Relaxed structures: Ga2AlP2Sb

In Ga2AlP2Sb, every Ga atom was replaced by B or In. Each began in the structure of Ga2AlP2Sb, and the atoms and the lattice relaxed within its symmetry.

Ga2AlP2Sb (I-4m2), relaxed in PBEsol (VASP):
{"group": "I-4m2", "cell": {"a": 4.018, "c": 16.942}, "sites": [["Al", "2a", 0, 0, 0], ["Ga", "4e", 0, 0, 0.3458], ["P", "4f", 0, 0.5, 0.5768], ["Sb", "2c", 0, 0.5, 0.25]]}

In2AlP2Sb (I-4m2), relaxed in PBEsol (VASP):
{"group": "I-4m2", "cell": {"a": 4.209, "c": 17.758}, "sites": [["Al", "2a", 0, 0, 0], ["In", "4e", 0, 0, 0.3497], ["P", "4f", 0, 0.5, 0.5678], ["Sb", "2c", 0, 0.5, 0.25]]}

In2AlP2Sb (I-4m2), held on the lattice of Ga2AlP2Sb, relaxed in PBEsol (VASP):
{"group": "I-4m2", "cell": {"a": 4.018, "c": 16.942}, "sites": [["Al", "2a", 0, 0, 0], ["In", "4e", 0, 0, 0.3509], ["P", "4f", 0, 0.5, 0.5667], ["Sb", "2c", 0, 0.5, 0.25]]}
